Relaxed structures: VIr

In VIr, one Ir atom in 16 was replaced by Al or Zn. All runs used one cell of 32 atoms, in which the atoms and the lattice relaxed.

VIr (P4/mmm), relaxed in HSE12s:
{"group": "P4/mmm", "cell": {"a": 2.714, "c": 3.622}, "sites": [["Ir", "1d", 0.5, 0.5, 0.5], ["V", "1a", 0, 0, 0]]}

Al substituting for Ir in VIr (P4/mmm), 1 in 16, relaxed in r2SCAN:
{"group": "I4/mmm", "cell": {"a": 7.727, "c": 14.661}, "sites": [["Al", "2a", 0, 0, 0], ["Ir", "2b", 0, 0, 0.5], ["Ir", "4c", 0, 0.5, 0], ["Ir", "4d", 0, 0.5, 0.25], ["Ir", "4e", 0, 0, 0.2346], ["Ir", "8f", 0.25, 0.25, 0.25], ["Ir", "8h", 0.247, 0.247, 0], ["V", "16n", 0, 0.2392, 0.3736], ["V", "16n", 0, 0.264, 0.1262]]}

Al substituting for Ir in VIr (P4/mmm), 1 in 16, relaxed in PBEsol:
{"group": "I4/mmm", "cell": {"a": 7.671, "c": 14.655}, "sites": [["Al", "2a", 0, 0, 0], ["Ir", "2b", 0, 0, 0.5], ["Ir", "4c", 0, 0.5, 0], ["Ir", "4d", 0, 0.5, 0.25], ["Ir", "4e", 0, 0, 0.2387], ["Ir", "8f", 0.25, 0.25, 0.25], ["Ir", "8h", 0.2472, 0.2472, 0], ["V", "16n", 0, 0.2416, 0.3739], ["V", "16n", 0, 0.262, 0.1264]]}

Al substituting for Ir in VIr (P4/mmm), 1 in 16, relaxed in r2SCAN+rVV10:
{"group": "I4/mmm", "cell": {"a": 7.705, "c": 14.626}, "sites": [["Al", "2a", 0, 0, 0], ["Ir", "2b", 0, 0, 0.5], ["Ir", "4c", 0, 0.5, 0], ["Ir", "4d", 0, 0.5, 0.25], ["Ir", "4e", 0, 0, 0.2351], ["Ir", "8f", 0.25, 0.25, 0.25], ["Ir", "8h", 0.247, 0.247, 0], ["V", "16n", 0, 0.2394, 0.3736], ["V", "16n", 0, 0.2638, 0.1262]]}

Al substituting for Ir in VIr (P4/mmm), 1 in 16, relaxed in HSE06 (doubtful: the cells may differ in a second way, such as a distortion that only some of them made, so their differences needn't come from the stated change):
{"group": "I4/mmm", "cell": {"a": 7.714, "c": 14.548}, "sites": [["Al", "2a", 0, 0, 0], ["Ir", "2b", 0, 0, 0.5], ["Ir", "4c", 0, 0.5, 0], ["Ir", "4d", 0, 0.5, 0.25], ["Ir", "4e", 0, 0, 0.2261], ["Ir", "8f", 0.25, 0.25, 0.25], ["Ir", "8h", 0.2466, 0.2466, 0], ["V", "16n", 0, 0.2331, 0.3732], ["V", "16n", 0, 0.2686, 0.1259]]}

Al substituting for Ir in VIr (P4/mmm), 1 in 16, relaxed in HSE12s (doubtful: the cells may differ in a second way, such as a distortion that only some of them made, so their differences needn't come from the stated change):
{"group": "I4/mmm", "cell": {"a": 7.714, "c": 14.467}, "sites": [["Al", "2a", 0, 0, 0], ["Ir", "2b", 0, 0, 0.5], ["Ir", "4c", 0, 0.5, 0], ["Ir", "4d", 0, 0.5, 0.25], ["Ir", "4e", 0, 0, 0.2232], ["Ir", "8f", 0.25, 0.25, 0.25], ["Ir", "8h", 0.2461, 0.2461, 0], ["V", "16n", 0, 0.2309, 0.373], ["V", "16n", 0, 0.269, 0.1256]]}

Zn substituting for Ir in VIr (P4/mmm), 1 in 16, relaxed in r2SCAN:
{"group": "I4/mmm", "cell": {"a": 7.728, "c": 14.621}, "sites": [["Ir", "2b", 0, 0, 0.5], ["Ir", "4c", 0, 0.5, 0], ["Ir", "4d", 0, 0.5, 0.25], ["Ir", "4e", 0, 0, 0.2364], ["Ir", "8f", 0.25, 0.25, 0.25], ["Ir", "8h", 0.2475, 0.2475, 0], ["V", "16n", 0, 0.2402, 0.3734], ["V", "16n", 0, 0.2618, 0.1253], ["Zn", "2a", 0, 0, 0]]}

Zn substituting for Ir in VIr (P4/mmm), 1 in 16, relaxed in PBEsol:
{"group": "I4/mmm", "cell": {"a": 7.671, "c": 14.615}, "sites": [["Ir", "2b", 0, 0, 0.5], ["Ir", "4c", 0, 0.5, 0], ["Ir", "4d", 0, 0.5, 0.25], ["Ir", "4e", 0, 0, 0.2407], ["Ir", "8f", 0.25, 0.25, 0.25], ["Ir", "8h", 0.2476, 0.2476, 0], ["V", "16n", 0, 0.243, 0.3738], ["V", "16n", 0, 0.2594, 0.1255], ["Zn", "2a", 0, 0, 0]]}

Zn substituting for Ir in VIr (P4/mmm), 1 in 16, relaxed in r2SCAN+rVV10:
{"group": "I4/mmm", "cell": {"a": 7.706, "c": 14.585}, "sites": [["Ir", "2b", 0, 0, 0.5], ["Ir", "4c", 0, 0.5, 0], ["Ir", "4d", 0, 0.5, 0.25], ["Ir", "4e", 0, 0, 0.2369], ["Ir", "8f", 0.25, 0.25, 0.25], ["Ir", "8h", 0.2475, 0.2475, 0], ["V", "16n", 0, 0.2405, 0.3734], ["V", "16n", 0, 0.2615, 0.1253], ["Zn", "2a", 0, 0, 0]]}

Zn substituting for Ir in VIr (P4/mmm), 1 in 16, relaxed in HSE06 (doubtful: the cells may differ in a second way, such as a distortion that only some of them made, so their differences needn't come from the stated change):
{"group": "I4/mmm", "cell": {"a": 7.717, "c": 14.514}, "sites": [["Ir", "2b", 0, 0, 0.5], ["Ir", "4c", 0, 0.5, 0], ["Ir", "4d", 0, 0.5, 0.25], ["Ir", "4e", 0, 0, 0.2275], ["Ir", "8f", 0.25, 0.25, 0.25], ["Ir", "8h", 0.2475, 0.2475, 0], ["V", "16n", 0, 0.2332, 0.3727], ["V", "16n", 0, 0.2672, 0.125], ["Zn", "2a", 0, 0, 0]]}

Zn substituting for Ir in VIr (P4/mmm), 1 in 16, relaxed in HSE12s (doubtful: the cells may differ in a second way, such as a distortion that only some of them made, so their differences needn't come from the stated change):
{"group": "I4/mmm", "cell": {"a": 7.717, "c": 14.44}, "sites": [["Ir", "2b", 0, 0, 0.5], ["Ir", "4c", 0, 0.5, 0], ["Ir", "4d", 0, 0.5, 0.25], ["Ir", "4e", 0, 0, 0.2244], ["Ir", "8f", 0.25, 0.25, 0.25], ["Ir", "8h", 0.2473, 0.2473, 0], ["V", "16n", 0, 0.2312, 0.3727], ["V", "16n", 0, 0.2676, 0.1247], ["Zn", "2a", 0, 0, 0]]}
